PbCa3O4 (C2/m)

PbCa3O4 was built from SrCa3O4 (C2/m; itself made from CaO by substitution) by replacing Sr by Pb.

VASP relaxed the cell in PBEsol, with PBE PAW potentials (O, Ca_sv, Pb_d), a 520 eV cutoff, Gaussian smearing of 0.02 eV. That geometry also served for the hybrid HSE06@PBE (GPAW) and revTPSS (VASP). A copy was also relaxed with the machine-learned potential MACE-MPA-0.

Computing times, on virtual CPUs of a shared server
Method | k-points | One run
PBEsol (VASP) | 8×8×4 | not given
revTPSS (VASP) | 8×8×4 | not given
HSE06@PBE (GPAW) | 4×4×3 | 6.6 min on 4 CPUs
MACE-MPA-0 | n/a | under 1 s on 1 CPU
One run is the wall time to compute the 8-atom cell from scratch, at fixed geometry with those k-points, plus any analysis of its bands, orbitals and charges, which differs between methods.

Spin-orbit coupling is left out of the properties listed below, though the crystal holds Pb. In PBEsol, the conduction edge lies off the points of symmetry and was only roughly located, which at times puts the electron mass 10% or more off.

The crystal is monoclinic (C2/m). Its primitive cell in fractional coordinates:
a, b, c = 5.991, 5.991, 6.003 Å; α, β, γ = 99.94°, 99.94°, 33.36°
O 0.3732 0.3732 0.6083
O 0.8626 0.8626 0.1388
O 0.6268 0.6268 0.3917
O 0.1374 0.1374 0.8612
Ca 0.2478 0.2478 0.2519
Ca 0.7522 0.7522 0.7481
Ca 0 0 0.5
Pb 0.5 0.5 0

Ca has 6 O at 2.34 to 2.46 Å; Pb has 6 O at 2.53 to 2.57 Å.

Property | Method and value
Band gap (eV) | PBEsol gives 2.57, HSE06@PBE gives 3.53, revTPSS gives 2.54
Formation energy (eV/atom) | PBEsol gives −2.540, MACE-MPA-0 gives −2.571
Volume per atom (Å³) | PBEsol gives 14.57, MACE-MPA-0 gives 15.26
Bulk modulus (GPa) | MACE-MPA-0 gives 98
Harmonic-mean electron mass (m_e) | PBEsol gives 1.527, revTPSS gives 1.457
Harmonic-mean hole mass (m_e) | revTPSS gives 4.41
Highest TO phonon at Γ (cm⁻¹) | PBEsol gives 449, MACE-MPA-0 gives 433

In PBEsol the gap is indirect; the valence edge is mainly O p and Pb s; the conduction edge is mainly O p and Pb p.

At 0 K, PBEsol finds no imaginary vibration at the zone centre.